Magnetic moments of FeAl3O6 (Pc)

The starting structure is that of CrAl3O6 (Pc), with Cr replaced by Fe.

Method
VASP relaxed the atoms and the lattice in PBE+U, with PBE PAW potentials (O, Al, Fe_pv), a 520 eV cutoff, Gaussian smearing of 0.05 eV, U = 5.3 eV on Fe d and 4×5×3 k-points along the computed cell's own vectors. r2SCAN was run once at that geometry, with no U, from the same starting spins. The spins are collinear and spin–orbit coupling is left out, so no moment has an orbital part. An atom's moment is the part within a sphere round it, so the atoms' moments needn't add up to the cell's. In a test, such moments on V to Ni lay typically 0.2 to 0.4 μB from measured ordered moments. In a test, a search of spin orders like the one below ended with antiparallel spins for three in four known antiferromagnets, and with parallel ones for seven in eight ferromagnets.

Computing times, on virtual CPUs of a shared server
Method | k-points | Work | Runs | Total CPU time
PBE+U (VASP) | 4×5×3 | 1 cell of 20 atoms, relaxed | 7 | 62 min
r2SCAN (VASP) | 4×5×3 | 1 cell of 20 atoms, fixed geometry | 1 | 31 min
A total includes any relaxation, mostly from another method's geometry, and further runs for band edges, spin states, other properties or references, whose cells and meshes can differ.

The PBE+U formation energy is against the pure elements, each relaxed by the same method but with no U on Fe. It includes the fitted corrections of Wang et al. (2021) that the Materials Project uses: −0.687 eV for each O and −2.256 eV for each Fe. In a test on known compounds, such values lay typically 0.05 eV per atom from measured enthalpies, and over 0.18 in one case of ten. It doesn't show whether the crystal is stable against other compounds.

Structure
The crystal is monoclinic (Pc). Its 20-atom cell in JSON:
{"lattice_angstrom": [[5.255, 0.0, 0.0059], [0.0, 4.8924, 0.0], [-0.7107, 0.0, 7.1414]], "species": ["O", "O", "O", "O", "O", "O", "O", "O", "O", "O", "O", "O", "Al", "Al", "Al", "Al", "Al", "Al", "Fe", "Fe"], "fractional": [[0.6437, 0.6643, 0.8973], [0.8509, 0.8665, 0.5958], [0.1507, 0.8402, 0.904], [0.3333, 0.6525, 0.5955], [0.4978, 0.1877, 0.7565], [0.0106, 0.2978, 0.7581], [0.4978, 0.8123, 0.2565], [0.6437, 0.3357, 0.3973], [0.8509, 0.1335, 0.0958], [0.1507, 0.1598, 0.404], [0.0106, 0.7022, 0.2581], [0.3333, 0.3475, 0.0955], [0.2964, 0.5001, 0.8522], [0.7986, 0.0004, 0.8502], [0.2064, 0.0012, 0.6474], [0.2964, 0.4999, 0.3522], [0.7986, 0.9996, 0.3502], [0.2064, 0.9988, 0.1474], [0.7117, 0.5011, 0.643], [0.7117, 0.4989, 0.143]]}

Spin moments in μB, in the same order of atoms:
PBE+U: −0.02 0.09 0.00 0.07 0.07 0.09 −0.07 0.02 −0.09 0.00 −0.09 −0.07 0.00 0.00 0.00 0.00 0.00 0.00 4.28 −4.28
r2SCAN: −0.04 0.11 0.00 0.08 0.09 0.12 −0.09 0.04 −0.11 0.00 −0.12 −0.08 0.00 0.00 0.01 0.00 0.00 −0.01 4.10 −4.10

Results
Property | Method and value
Net spin moment of the 20-atom cell | PBE+U gives 0.00 μB, r2SCAN gives 0.00 μB
Formation energy | PBE+U gives −2.975 eV/atom
Volume | PBE+U gives 9.18 Å³ per atom

In PBE+U the state given has antiparallel spins that cancel, and a gap at the computed k-points. Its spins started with sizes of 5 μB on Fe. The crystal was first relaxed from a start with parallel spins, and one other pattern of signs was then tried at that geometry. That lay 52 meV per atom of Fe below the first state, so it was relaxed in its turn and is the one given. The first had parallel spins, with a net moment of 10.00 μB for this cell. An order that wasn't tried may lie lower. The relaxation kept the symmetry of the atoms and their starting spins. Any distortions of under 0.02 Å were then averaged out.